Crystal record: Sr3LiPd3 (Cmcm)

This crystal was modelled from Sr3MgPd3 (Cmcm) by replacing Mg by Li.

The DFT code relaxed the cell in r2SCAN, with the DFT code's soft PAW datasets, plane waves to 500 eV, Gaussian smearing of 0.1 eV. A copy was also relaxed with the hybrid HSE06, PBEsol and the machine-learned potential PET-MAD-S 1.6.

Computing times, on virtual CPUs of a shared Intel Xeon server
Method | k-points | One run
r2SCAN | 8×8×2 | 3.1 min on 2 CPUs
PBEsol | 8×8×2 | 3.2 min on 1 CPU
r2SCAN+SOC | 8×8×2 | 3.5 min on 6 CPUs
HSE06 | 8×8×2 | 2.1 min on 12 CPUs
PET-MAD-S 1.6 | n/a | under 1 s on 1 CPU
One run is the wall time to compute the 14-atom cell from scratch, at fixed geometry with those k-points, plus any analysis of its bands, orbitals and charges, which differs between methods.

HSE06 tends to make a metal's bands too wide and its moments too large, so a GGA is often nearer to measurement. The density of states is a broadened average over interpolated bands, and can be 20% or more from the value at the Fermi level itself.

Orthorhombic, Cmcm (No. 63), with a = 4.404 Å, b = 11.138 Å, c = 14.473 Å
Li 4a (0, 0, 0)
Sr 4c (0, 0.0071, 3/4), 8f (0, 0.7147, 0.1053)
Pd 4c (0, 0.2952, 1/4), 8f (0, 0.4268, 0.0836)

Property | Method and value
Formation energy (eV/atom) | r2SCAN gives −0.551, HSE06 gives −0.632, PBEsol gives −0.508, PET-MAD-S 1.6 gives −0.572
Volume per atom (Å³) | r2SCAN gives 25.35, HSE06 gives 25.82, PBEsol gives 24.44, PET-MAD-S 1.6 gives 25.21
Bulk modulus (GPa) | r2SCAN gives 44, PBEsol gives 46, PET-MAD-S 1.6 gives 46
Density of states within 0.4 eV of E_F (states/eV per atom) | r2SCAN gives 0.40, HSE06 gives 0.35, PBEsol gives 0.42
Shear modulus (GPa) | r2SCAN gives 19, PBEsol gives 20, PET-MAD-S 1.6 gives 19
Debye temperature from elasticity (K) | r2SCAN gives 212, PBEsol gives 216, PET-MAD-S 1.6 gives 209

It has no band gap in r2SCAN. It has none in HSE06 either.

At 0 K, PBEsol finds no imaginary vibration at the zone centre.